Relaxed structures: AlSiP

Biaxial strain was applied to AlSiP in the (0001) plane. Positive strain is tensile. Indices refer to the conventional cell of the ordered crystal (P3m1). The atoms and the rest of the lattice relaxed, so that the only stress is the imposed one.

AlSiP (P3m1), relaxed in PBEsol+D3(BJ) (GPAW):
{"group": "P3m1", "cell": {"a": 3.831, "c": 9.456}, "sites": [["Al", "1a", 0, 0, 0.9998], ["Al", "1b", "1/3", "2/3", 0.3332], ["P", "1b", "1/3", "2/3", 0.0863], ["P", "1c", "2/3", "1/3", 0.4184], ["Si", "1a", 0, 0, 0.7406], ["Si", "1c", "2/3", "1/3", 0.659]]}

AlSiP (P3m1), relaxed in rSCAN (GPAW):
{"group": "P3m1", "cell": {"a": 3.86, "c": 9.52}, "sites": [["Al", "1a", 0, 0, 0.0002], ["Al", "1b", "1/3", "2/3", 0.3332], ["P", "1b", "1/3", "2/3", 0.0865], ["P", "1c", "2/3", "1/3", 0.4182], ["Si", "1a", 0, 0, 0.7404], ["Si", "1c", "2/3", "1/3", 0.6588]]}

AlSiP (P3m1), -1.5% biaxial strain in the (0001) plane, relaxed in r2SCAN (VASP):
{"group": "P3m1", "cell": {"a": 3.802, "c": 9.586}, "sites": [["Al", "1a", 0, 0, 0.999], ["Al", "1b", "1/3", "2/3", 0.3323], ["P", "1b", "1/3", "2/3", 0.0876], ["P", "1c", "2/3", "1/3", 0.4195], ["Si", "1a", 0, 0, 0.741], ["Si", "1c", "2/3", "1/3", 0.6577]]}

AlSiP (P3m1), -1.5% biaxial strain in the (0001) plane, relaxed in PBEsol (VASP):
{"group": "P3m1", "cell": {"a": 3.799, "c": 9.592}, "sites": [["Al", "1a", 0, 0, 0.9987], ["Al", "1b", "1/3", "2/3", 0.3323], ["P", "1b", "1/3", "2/3", 0.0876], ["P", "1c", "2/3", "1/3", 0.4198], ["Si", "1a", 0, 0, 0.741], ["Si", "1c", "2/3", "1/3", 0.6577]]}

AlSiP (P3m1), -1.5% biaxial strain in the (0001) plane, relaxed in PBEsol+D3(BJ) (GPAW):
{"group": "P3m1", "cell": {"a": 3.774, "c": 9.534}, "sites": [["Al", "1a", 0, 0, 0.9984], ["Al", "1b", "1/3", "2/3", 0.3321], ["P", "1b", "1/3", "2/3", 0.0876], ["P", "1c", "2/3", "1/3", 0.4198], ["Si", "1a", 0, 0, 0.7414], ["Si", "1c", "2/3", "1/3", 0.6579]]}

AlSiP (P3m1), -1.5% biaxial strain in the (0001) plane, relaxed in rSCAN (GPAW):
{"group": "P3m1", "cell": {"a": 3.802, "c": 9.587}, "sites": [["Al", "1a", 0, 0, 0.999], ["Al", "1b", "1/3", "2/3", 0.3323], ["P", "1b", "1/3", "2/3", 0.0876], ["P", "1c", "2/3", "1/3", 0.4194], ["Si", "1a", 0, 0, 0.7411], ["Si", "1c", "2/3", "1/3", 0.6579]]}

AlSiP (P3m1), -3% biaxial strain in the (0001) plane, relaxed in r2SCAN (VASP):
{"group": "P3m1", "cell": {"a": 3.744, "c": 9.657}, "sites": [["Al", "1a", 0, 0, 0.9978], ["Al", "1b", "1/3", "2/3", 0.3313], ["P", "1b", "1/3", "2/3", 0.0888], ["P", "1c", "2/3", "1/3", 0.4208], ["Si", "1a", 0, 0, 0.7418], ["Si", "1c", "2/3", "1/3", 0.6567]]}

AlSiP (P3m1), -3% biaxial strain in the (0001) plane, relaxed in PBEsol (VASP):
{"group": "P3m1", "cell": {"a": 3.741, "c": 9.67}, "sites": [["Al", "1a", 0, 0, 0.9973], ["Al", "1b", "1/3", "2/3", 0.3312], ["P", "1b", "1/3", "2/3", 0.0889], ["P", "1c", "2/3", "1/3", 0.4212], ["Si", "1a", 0, 0, 0.7419], ["Si", "1c", "2/3", "1/3", 0.6566]]}

AlSiP (P3m1), -3% biaxial strain in the (0001) plane, relaxed in PBEsol+D3(BJ) (GPAW):
{"group": "P3m1", "cell": {"a": 3.716, "c": 9.615}, "sites": [["Al", "1a", 0, 0, 0.997], ["Al", "1b", "1/3", "2/3", 0.3309], ["P", "1b", "1/3", "2/3", 0.0889], ["P", "1c", "2/3", "1/3", 0.4213], ["Si", "1a", 0, 0, 0.7424], ["Si", "1c", "2/3", "1/3", 0.6567]]}

AlSiP (P3m1), -3% biaxial strain in the (0001) plane, relaxed in rSCAN (GPAW):
{"group": "P3m1", "cell": {"a": 3.744, "c": 9.658}, "sites": [["Al", "1a", 0, 0, 0.9977], ["Al", "1b", "1/3", "2/3", 0.3313], ["P", "1b", "1/3", "2/3", 0.0887], ["P", "1c", "2/3", "1/3", 0.4207], ["Si", "1a", 0, 0, 0.7419], ["Si", "1c", "2/3", "1/3", 0.6568]]}

AlSiP (P3m1), -4.5% biaxial strain in the (0001) plane, relaxed in r2SCAN (VASP):
{"group": "P3m1", "cell": {"a": 3.686, "c": 9.731}, "sites": [["Al", "1a", 0, 0, 0.9965], ["Al", "1b", "1/3", "2/3", 0.3302], ["P", "1b", "1/3", "2/3", 0.09], ["P", "1c", "2/3", "1/3", 0.4222], ["Si", "1a", 0, 0, 0.7427], ["Si", "1c", "2/3", "1/3", 0.6556]]}

AlSiP (P3m1), -4.5% biaxial strain in the (0001) plane, relaxed in PBEsol (VASP):
{"group": "P3m1", "cell": {"a": 3.684, "c": 9.751}, "sites": [["Al", "1a", 0, 0, 0.996], ["Al", "1b", "1/3", "2/3", 0.33], ["P", "1b", "1/3", "2/3", 0.0902], ["P", "1c", "2/3", "1/3", 0.4227], ["Si", "1a", 0, 0, 0.7429], ["Si", "1c", "2/3", "1/3", 0.6554]]}

AlSiP (P3m1), -4.5% biaxial strain in the (0001) plane, relaxed in PBEsol+D3(BJ) (GPAW):
{"group": "P3m1", "cell": {"a": 3.659, "c": 9.699}, "sites": [["Al", "1a", 0, 0, 0.9955], ["Al", "1b", "1/3", "2/3", 0.3297], ["P", "1b", "1/3", "2/3", 0.0903], ["P", "1c", "2/3", "1/3", 0.4228], ["Si", "1a", 0, 0, 0.7434], ["Si", "1c", "2/3", "1/3", 0.6554]]}

AlSiP (P3m1), -4.5% biaxial strain in the (0001) plane, relaxed in rSCAN (GPAW):
{"group": "P3m1", "cell": {"a": 3.686, "c": 9.733}, "sites": [["Al", "1a", 0, 0, 0.9965], ["Al", "1b", "1/3", "2/3", 0.3302], ["P", "1b", "1/3", "2/3", 0.09], ["P", "1c", "2/3", "1/3", 0.4221], ["Si", "1a", 0, 0, 0.7428], ["Si", "1c", "2/3", "1/3", 0.6557]]}

AlSiP (P3m1), -4.5% biaxial strain in the (0001) plane, other dimensions held, relaxed in r2SCAN (VASP):
{"group": "P3m1", "cell": {"a": 3.686, "c": 9.52}, "sites": [["Al", "1a", 0, 0, 0.9972], ["Al", "1b", "1/3", "2/3", 0.3309], ["P", "1b", "1/3", "2/3", 0.0888], ["P", "1c", "2/3", "1/3", 0.4211], ["Si", "1a", 0, 0, 0.7425], ["Si", "1c", "2/3", "1/3", 0.6568]]}

AlSiP (P3m1), -4.5% biaxial strain in the (0001) plane, other dimensions held, relaxed in PBEsol (VASP):
{"group": "P3m1", "cell": {"a": 3.684, "c": 9.518}, "sites": [["Al", "1a", 0, 0, 0.9968], ["Al", "1b", "1/3", "2/3", 0.3307], ["P", "1b", "1/3", "2/3", 0.0889], ["P", "1c", "2/3", "1/3", 0.4214], ["Si", "1a", 0, 0, 0.7426], ["Si", "1c", "2/3", "1/3", 0.6568]]}

AlSiP (P3m1), -4.5% biaxial strain in the (0001) plane, other dimensions held, relaxed in PBEsol+D3(BJ) (GPAW):
{"group": "P3m1", "cell": {"a": 3.659, "c": 9.456}, "sites": [["Al", "1a", 0, 0, 0.9965], ["Al", "1b", "1/3", "2/3", 0.3305], ["P", "1b", "1/3", "2/3", 0.0888], ["P", "1c", "2/3", "1/3", 0.4215], ["Si", "1a", 0, 0, 0.743], ["Si", "1c", "2/3", "1/3", 0.6569]]}

AlSiP (P3m1), -4.5% biaxial strain in the (0001) plane, other dimensions held, relaxed in rSCAN (GPAW):
{"group": "P3m1", "cell": {"a": 3.686, "c": 9.52}, "sites": [["Al", "1a", 0, 0, 0.9971], ["Al", "1b", "1/3", "2/3", 0.3308], ["P", "1b", "1/3", "2/3", 0.0888], ["P", "1c", "2/3", "1/3", 0.421], ["Si", "1a", 0, 0, 0.7426], ["Si", "1c", "2/3", "1/3", 0.6569]]}
